Relaxed structures: Nb2CuAl

The amount of Ga in strained Nb2CuAl was varied, by putting it in place of one Al atom in cells of 32 and 16 atoms. In each cell the atoms and the lattice normal to the strained plane relaxed.

Nb2CuAl (Pmmm), under -0.5% of biaxial strain in the (001) plane ({100} on the underlying tetragonal axes), relaxed in PBEsol (VASP):
{"group": "Pmmm", "cell": {"a": 2.795, "b": 4.0, "c": 5.5}, "sites": [["Al", "1c", 0, 0, 0.5], ["Cu", "1a", 0, 0, 0], ["Nb", "2t", 0.5, 0.5, 0.2458]]}

Nb2CuAl (Pmmm), under -0.5% of biaxial strain in the (001) plane ({100} on the underlying tetragonal axes), relaxed in r2SCAN (VASP):
{"group": "Pmmm", "cell": {"a": 2.795, "b": 4.0, "c": 5.619}, "sites": [["Al", "1c", 0, 0, 0.5], ["Cu", "1a", 0, 0, 0], ["Nb", "2t", 0.5, 0.5, 0.2452]]}

Ga substituting for Al in Nb2CuAl (Pmmm), under -0.5% of biaxial strain in the (001) plane ({100} on the underlying tetragonal axes), 12.5% Ga, relaxed in PBEsol (VASP):
{"group": "Immm", "cell": {"a": 7.999, "b": 11.009, "c": 11.18}, "sites": [["Al", "2b", 0, 0.5, 0.5], ["Al", "2c", 0, 0, 0.5], ["Al", "2d", 0, 0.5, 0], ["Al", "4i", 0, 0, 0.2514], ["Al", "4j", 0, 0.5, 0.2514], ["Cu", "4g", 0, 0.2536, 0], ["Cu", "4h", 0, 0.2513, 0.5], ["Cu", "8l", 0, 0.2513, 0.2513], ["Ga", "2a", 0, 0, 0], ["Nb", "16o", 0.247, 0.1271, 0.1246], ["Nb", "16o", 0.2498, 0.1272, 0.3747]]}

Ga substituting for Al in Nb2CuAl (Pmmm), under -0.5% of biaxial strain in the (001) plane ({100} on the underlying tetragonal axes), 25% Ga, relaxed in PBEsol (VASP):
{"group": "Fmmm", "cell": {"a": 7.999, "b": 11.013, "c": 11.18}, "sites": [["Al", "4b", 0, 0, 0.5], ["Al", "8i", 0, 0, 0.2525], ["Cu", "8c", 0, 0.25, 0.25], ["Cu", "8h", 0, 0.246, 0.5], ["Ga", "4a", 0, 0, 0], ["Nb", "32p", 0.2475, 0.1273, 0.1249]]}

Ga substituting for Al in Nb2CuAl (Pmmm), under -0.5% of biaxial strain in the (001) plane ({100} on the underlying tetragonal axes), 25% Ga, relaxed in r2SCAN (VASP):
{"group": "Fmmm", "cell": {"a": 7.999, "b": 11.18, "c": 11.25}, "sites": [["Al", "4b", 0, 0, 0.5], ["Al", "8h", 0, 0.2476, 0.5], ["Cu", "8c", 0, 0.25, 0.25], ["Cu", "8i", 0, 0, 0.2544], ["Ga", "4a", 0, 0, 0], ["Nb", "32p", 0.2477, 0.125, 0.1275]]}
